Computed properties of ZrHfGe2 (Pmmm)

ZrHfGe2 was derived from ZrTiSi2 (Pmm2; itself made from TiSi by substitution) by replacing Ti by Ta, then replacing Si by Ge, then replacing Ta by Hf.

How was it computed?
PBE: plane-wave DFT (VASP), gave the structure
PET-MAD-S 1.6: machine-learned potential, relaxed for itself

Computing times, on virtual CPUs of a shared server
Method | k-points | One run
PBE (VASP) | 10×10×8 | not given
MS2 (GPAW) | 10×10×8 | 5.6 min on 2 CPUs
PET-MAD-S 1.6 | n/a | under 1 s on 1 CPU
One run is the wall time to compute the 4-atom cell from scratch, at fixed geometry with those k-points, plus any analysis of its bands, orbitals and charges, which differs between methods.

A machine-learned potential finds that this structure, once disturbed, distorts and gains at least 6 meV per atom. The density of states is a broadened average over interpolated bands, and can be 20% or more from the value at the Fermi level itself.

Where are the atoms?
The crystal is orthorhombic (Pmmm). Its primitive cell in POSCAR format:
ZrHfGe2
1.0
3.9684 0 0
0 3.83 0
0 0 5.046
Ge Hf Zr
2 1 1
Direct
0 0.5 0.5508
0.5 0.5 0.0508
0.5 0 0.5508
0 0 0.0508

What does the calculation predict?
Method | Formation energy (eV/atom) | Volume per atom (Å³) | Density of states within 0.4 eV of E_F (states/eV per atom)
PBE | −0.538 | 19.17 | 0.44
PET-MAD-S 1.6 | −0.512 | 18.70 | n/a

It has no band gap in PBE, and the states at the Fermi level are mainly Zr d and Hf d.

What is known of its stability?
At 0 K, PET-MAD-S 1.6 finds almost no stiffness against one strain.